Relaxed structures: NbV

Shear strain was applied to NbV between [100] and [001]. The strain is the decrease of the right angle between them, in hundredths of a radian. Indices refer to the conventional cell of the ordered crystal (Cmmm). On the cubic axes of the simpler crystal in which V and Nb aren't told apart, [001] is of the type <110> and [100] is of the type <100>. Only the atoms relaxed in the strained cells.

NbV (Cmmm), +0.75% shear strain between [100] and [001], relaxed in PBE (VASP):
{"group": "C2/m", "cell": {"a": 3.21, "b": 4.639, "c": 4.27, "beta": 90.43}, "sites": [["Nb", "2d", 0, 0.5, 0.5], ["V", "2a", 0, 0, 0]]}

NbV (Cmmm), +1.5% shear strain between [100] and [001], relaxed in PBE (VASP):
{"group": "C2/m", "cell": {"a": 3.21, "b": 4.639, "c": 4.27, "beta": 90.86}, "sites": [["Nb", "2d", 0, 0.5, 0.5], ["V", "2a", 0, 0, 0]]}

NbV (Cmmm), +2.25% shear strain between [100] and [001], relaxed in PBE (VASP):
{"group": "C2/m", "cell": {"a": 3.21, "b": 4.639, "c": 4.27, "beta": 91.29}, "sites": [["Nb", "2d", 0, 0.5, 0.5], ["V", "2a", 0, 0, 0]]}
